Magnetic moments of Co10Ni12AlC6 (Fm-3m)

The starting structure is that of Co22InB6 (Fm-3m), with the Co on one of its sites replaced by Ni, B replaced by C, and In replaced by Al.

Method
VASP relaxed the atoms and the lattice in PBE, with PBE PAW potentials (C, Al, Co, Ni_pv), a 520 eV cutoff, Gaussian smearing of 0.1 eV and 5×5×5 k-points along the computed cell's own vectors. The spins are collinear and spin–orbit coupling is left out, so no moment has an orbital part. An atom's moment is the part within a sphere round it, so the atoms' moments needn't add up to the cell's. In a test, such moments on V to Ni lay typically 0.2 to 0.4 μB from measured ordered moments. In a test, a search of spin orders like the one below ended with antiparallel spins for three in four known antiferromagnets, and with parallel ones for seven in eight ferromagnets.

Computing times, on virtual CPUs of a shared Intel Xeon server
Method | k-points | Work | Runs | Total CPU time
PBE (VASP) | 5×5×5 | 1 cell of 29 atoms, relaxed | 4 | 3.8 h
A total includes any relaxation, mostly from another method's geometry, and further runs for band edges, spin states, other properties or references, whose cells and meshes can differ.

The PBE formation energy is against the pure elements, each relaxed by the same method, and has no fitted corrections. In a test on known compounds, such values lay typically 0.05 eV per atom from measured enthalpies, and over 0.18 in one case of ten.

Structure
The crystal is cubic (Fm-3m). Its 29-atom cell in extended XYZ format, in Å:
29
Lattice="0 5.1596 5.1596 5.1596 0 5.1596 5.1596 5.1596 0" pbc="T T T"
C 5.16 5.16 7.429
C 5.16 2.89 5.16
C 2.89 5.16 5.16
C 5.16 5.16 2.89
C 5.16 7.429 5.16
C 7.429 5.16 5.16
Al 0 0 0
Co 7.739 7.739 7.739
Co 2.58 2.58 2.58
Co 3.952 3.952 6.367
Co 3.952 6.367 3.952
Co 6.367 3.952 3.952
Co 6.367 6.367 6.367
Co 6.367 6.367 3.952
Co 6.367 3.952 6.367
Co 3.952 6.367 6.367
Co 3.952 3.952 3.952
Ni 1.738 1.738 0
Ni 1.738 5.16 3.422
Ni 5.16 1.738 3.422
Ni 1.738 3.422 5.16
Ni 1.738 0 1.738
Ni 5.16 3.422 1.738
Ni 3.422 1.738 5.16
Ni 3.422 5.16 1.738
Ni 0 1.738 1.738
Ni 3.422 3.422 0
Ni 3.422 0 3.422
Ni 0 3.422 3.422

Spin moments in μB, in the same order of atoms:
PBE: −0.02 −0.02 −0.02 −0.02 −0.02 −0.02 −0.01 1.97 1.97 0.74 0.74 0.74 0.74 0.74 0.74 0.74 0.74 0.04 0.04 0.04 0.04 0.04 0.04 0.04 0.04 0.04 0.04 0.04 0.04

Results
Property | Method and value
Net spin moment of the 29-atom cell | PBE gives 9.94 μB
Formation energy | PBE gives 0.073 eV/atom
Volume | PBE gives 9.47 Å³ per atom

In PBE the state given has parallel spins, and no gap or one of under 0.1 eV. Its spins started with sizes of 2.5 μB on Co and 1.5 μB on Ni. The crystal was first relaxed from a start with parallel spins, and two other patterns of signs were then tried at that geometry. The first state is the one given. The nearest other had antiparallel spins that cancel, and lay 22 meV per atom of Co above it. An order that wasn't tried may lie lower. The relaxation kept the symmetry of the atoms and their starting spins. Any distortions of under 0.02 Å were then averaged out.

As the formation energy is positive, the crystal is unstable against its elements in this method.